Relaxed structures: AgCl

Films of AgCl with (10-10) faces were cut to different thicknesses. Each has the bulk's composition, and bare surfaces. The in-plane lattice was held at the bulk's, and all atoms relaxed.

The (10-10) surface of AgCl (P63mc), 3.6 Å film, relaxed in PBEsol (VASP):
4
Lattice="4.1976 0 0 0 6.6673 0 0 0 14.2127" pbc="T T F"
Cl 2.099 6.513 6.242
Ag 0 0.988 6.868
Ag 2.099 4.321 7.345
Cl 0 3.179 7.97

The (10-10) surface of AgCl (P63mc), 7.3 Å film, relaxed in PBEsol (VASP):
8
Lattice="4.1976 0 0 0 6.6673 0 0 0 17.8509" pbc="T T F"
Cl 2.099 0.114 7.071
Cl 0 3.068 7.136
Ag 2.099 4.402 7.531
Ag 0 0.749 8.367
Ag 0 4.083 9.484
Ag 2.099 1.069 10.32
Cl 0 6.402 10.715
Cl 2.099 3.448 10.78

The (10-10) surface of AgCl (P63mc), 10.9 Å film, relaxed in PBEsol (VASP):
12
Lattice="4.1976 0 0 0 6.6673 0 0 0 21.4891" pbc="T T F"
Cl 2.099 0.008 6.598
Ag 2.099 4.462 7.647
Cl 0 3.005 7.701
Ag 0 0.22 7.954
Ag 0 4.555 9.679
Cl 0 0.251 10.5
Cl 2.099 3.585 10.989
Ag 2.099 1.222 11.811
Ag 2.099 3.553 13.535
Ag 0 1.128 13.842
Cl 2.099 6.339 13.788
Cl 0 3.341 14.891

The (10-10) surface of AgCl (P63mc), 14.6 Å film, relaxed in PBEsol (VASP):
16
Lattice="4.1976 0 0 0 6.6673 0 0 0 25.1274" pbc="T T F"
Cl 2.099 6.548 6.643
Ag 2.099 4.346 7.716
Cl 0 2.877 7.775
Ag 0 0.095 7.998
Ag 0 4.449 9.726
Cl 0 0.167 10.552
Cl 2.099 3.653 11.134
Ag 2.099 1.199 11.621
Ag 2.099 4.532 13.507
Cl 2.099 0.32 13.994
Cl 0 3.501 14.575
Ag 0 1.115 15.402
Ag 0 3.429 17.129
Ag 2.099 1.013 17.411
Cl 0 6.211 17.353
Cl 2.099 3.215 18.484
